Relaxed structures: Ge2SbAuTe5

Films of Ge2SbAuTe5 with (11-20) faces were cut to different thicknesses. Each has the bulk's composition, and bare surfaces. Indices refer to the conventional cell of the ordered crystal (P3m1). The in-plane lattice was held at the bulk's, and all atoms relaxed.

The (11-20) surface of Ge2SbAuTe5 (P3m1), 4.3 Å film, relaxed in PBE:
18
Lattice="16.1119 0 0 0 7.3725 0 0 0 15.1505" pbc="T T F"
Te 3.369 2.275 6.43
Sb 10.832 2.794 6.474
Te 0.076 4.11 6.453
Te 9.288 0.253 6.621
Ge 14.498 1.019 6.669
Te 12.844 5.971 6.741
Ge 1.611 6.599 6.769
Te 6.898 2.314 7.026
Au 5.032 4.155 7.532
Au 5.032 0.469 7.618
Te 6.898 6.001 8.124
Te 12.844 2.284 8.409
Ge 1.611 2.913 8.382
Te 9.288 3.939 8.529
Ge 14.498 4.705 8.482
Te 0.076 0.423 8.698
Te 3.369 5.961 8.721
Sb 10.832 6.48 8.676

The (11-20) surface of Ge2SbAuTe5 (P3m1), 6.5 Å film, relaxed in PBE:
27
Lattice="16.1119 0 0 0 7.3725 0 0 0 17.3009" pbc="T T F"
Te 9.056 1.398 6.465
Sb 10.691 3.639 6.471
Te 12.674 6.428 6.534
Te 0.002 3.796 6.559
Te 6.651 5.842 6.649
Te 4.002 1.323 6.723
Ge 1.53 5.937 6.725
Ge 14.202 1.179 6.848
Au 5.473 3.512 6.826
Te 0.008 0.187 8.65
Te 7.193 2.162 8.65
Ge 2.066 2.492 8.65
Te 12.539 2.735 8.65
Te 8.971 4.899 8.65
Te 3.256 5.031 8.65
Ge 14.607 5.03 8.65
Au 5.333 7.227 8.65
Sb 10.807 7.343 8.65
Ge 14.202 1.179 10.453
Au 5.473 3.512 10.475
Te 4.002 1.323 10.578
Ge 1.53 5.937 10.575
Te 0.002 3.796 10.742
Te 6.651 5.842 10.652
Te 9.056 1.398 10.836
Sb 10.691 3.639 10.83
Te 12.674 6.428 10.767

The (11-20) surface of Ge2SbAuTe5 (P3m1), 8.6 Å film, relaxed in PBE:
36
Lattice="16.1119 0 0 0 7.3725 0 0 0 19.4514" pbc="T T F"
Te 0.325 3.923 5.438
Ge 14.38 1.201 5.704
Te 12.96 6.097 5.655
Ge 1.625 6.328 6.249
Sb 10.666 3.418 6.439
Te 3.623 1.513 6.51
Te 9.413 0.865 6.788
Au 5.204 3.562 6.845
Te 6.787 5.578 7.198
Ge 14.772 4.965 7.356
Te 13.033 2.534 7.705
Ge 1.522 2.817 7.715
Te 15.93 0.403 7.806
Sb 11.548 7.059 8.271
Au 4.519 0.108 8.635
Te 2.626 5.418 8.594
Te 9.901 4.681 8.892
Te 6.172 2.195 9.464
Te 6.172 5.882 9.988
Te 9.901 0.995 10.559
Au 4.519 3.795 10.816
Te 2.626 1.732 10.858
Sb 11.548 3.372 11.18
Te 15.93 4.09 11.645
Te 13.033 6.22 11.747
Ge 1.522 6.503 11.736
Ge 14.772 1.279 12.096
Te 6.787 1.892 12.254
Au 5.204 7.248 12.606
Te 9.413 4.552 12.663
Te 3.623 5.199 12.941
Sb 10.666 7.104 13.013
Ge 1.625 2.642 13.202
Ge 14.38 4.887 13.747
Te 12.96 2.411 13.796
Te 0.325 0.237 14.013
